Relaxed structures: PtNiSi2

Films of PtNiSi2 with (010) faces were cut to different thicknesses. Each has the bulk's composition, and bare surfaces. Indices refer to the conventional cell of the ordered crystal (Pmn21). The in-plane lattice was held at the bulk's, and all atoms relaxed.

The (010) surface of PtNiSi2 (Pmn21), 5.4 Å film, relaxed in PBE (GPAW):
8
Lattice="5.8676 0 0 0 3.5059 0 0 0 17.5718" pbc="T T F"
Si 0.535 1.753 6.608
Pt 4.061 1.753 7.401
Ni 1.749 0 7.454
Si 5.391 0 8.354
Si 2.457 1.753 9.218
Ni 4.683 1.753 10.118
Pt 1.127 0 10.17
Si 3.469 0 10.964

The (010) surface of PtNiSi2 (Pmn21), 10.8 Å film, relaxed in PBE (GPAW):
16
Lattice="5.8676 0 0 0 3.5059 0 0 0 22.9771" pbc="T T F"
Si 0.603 1.753 6.619
Pt 4.103 1.753 7.387
Ni 1.783 0 7.524
Si 5.384 0 8.287
Si 2.491 1.753 9.153
Pt 1.028 0 10.154
Ni 4.694 1.753 10.164
Si 3.385 0 11.05
Si 0.451 1.753 11.927
Ni 1.76 0 12.813
Pt 3.962 1.753 12.823
Si 5.425 0 13.825
Si 2.45 1.753 14.691
Ni 4.716 1.753 15.453
Pt 1.169 0 15.59
Si 3.537 0 16.359

The (010) surface of PtNiSi2 (Pmn21), 16.2 Å film, relaxed in PBE (GPAW):
24
Lattice="5.8676 0 0 0 3.5059 0 0 0 28.3825" pbc="T T F"
Si 0.638 1.753 6.593
Pt 4.133 1.753 7.392
Ni 1.826 0 7.505
Si 5.436 0 8.256
Si 2.483 1.753 9.115
Pt 1.03 0 10.161
Ni 4.692 1.753 10.16
Si 3.388 0 11.031
Si 0.466 1.753 11.886
Pt 3.984 1.753 12.814
Ni 1.757 0 12.85
Si 5.372 0 13.78
Si 2.438 1.753 14.602
Ni 4.691 1.753 15.532
Pt 1.05 0 15.568
Si 3.4 0 16.497
Si 0.454 1.753 17.351
Ni 1.759 0 18.222
Pt 3.964 1.753 18.221
Si 5.417 0 19.267
Si 2.502 1.753 20.127
Ni 4.76 1.753 20.877
Pt 1.199 0 20.991
Si 3.572 0 21.79
